Crystal record: Re2VS4Se2 (P3m1)

Re2VS4Se2 was modelled from Mo2VS4Se2 (P3m1) by replacing Mo by Re.

VASP relaxed the cell in rev-vdW-DF2, with PBE PAW potentials (S, V_sv, Se, Re), a 500 eV cutoff, Gaussian smearing of 0.1 eV. That geometry also served for r2SCAN+D3(BJ) (VASP).

Computing times, on virtual CPUs of a shared Intel Xeon server
Method | k-points | One run
rev-vdW-DF2 (VASP) | 11×11×2 | not given
r2SCAN+D3(BJ) (VASP) | 11×11×2 | not given
rMGGAC (VASP) | 11×11×2 | not given
PBEsol+DMFT (w2dynamics) | 12×12×2 | 11 min on 8 CPUs
One run is the wall time to compute the 9-atom cell from scratch, at fixed geometry with those k-points, plus any analysis of its bands, orbitals and charges, which differs between methods. DMFT's k-points and times are for primitive cells, which can have fewer atoms, and one run covers its bands and all the iterations of its loop.

A machine-learned potential finds that this structure, once disturbed, distorts and gains at least 54 meV per atom. Under rev-vdW-DF2, the cell relaxed in another spin state than its last run found. The relaxed state has a net moment of 1.2 μB per cell, against 1.5, and lies 0.003 eV per cell higher. The formation energy's elemental references include the S8 molecule. The density of states is a broadened average over interpolated bands, and can be 20% or more from the value at the Fermi level itself. The spins were started parallel, and another order may lie lower.

Property | rev-vdW-DF2 | r2SCAN+D3(BJ)
Formation energy (eV/atom) | −0.491 | n/a
Spin moment per atom (μB) | 0.16 | 0.23
Volume per atom (Å³) | 19.24 | n/a
Density of states at E_F (states/eV per atom) | 0.77 | 0.53

It has no band gap in rev-vdW-DF2, and the states at the Fermi level are mainly Re d. The hybrid HSE06+D3(BJ) in the program VASP has no result, as it failed a test of convergence. Dynamical mean-field theory (PBEsol+DMFT in w2dynamics; U = 4.9 eV and J = 0.64 eV on V d; a static U of 3 eV on S p and 3 eV on Se p) describes the paramagnet at 600 K. Such results depend on U and J, and some true Mott insulators stay metals. The paramagnet is a Fermi liquid. It has a mass enhancement of 1.2 and no large unscreened d moment.

The crystal is trigonal (P3m1). Its primitive cell in extended XYZ format, in Å:
9
Lattice="3.2773 0 0 -1.6387 2.8382 0 0 0 18.6192" pbc="T T T"
S 0 0 11.033
S 0 0 13.992
S 0 1.892 5.147
S 0 1.892 8.097
V 0 0 18.575
Se 0 1.892 1.559
Se 0 1.892 16.972
Re 0 0 6.62
Re 0 1.892 12.508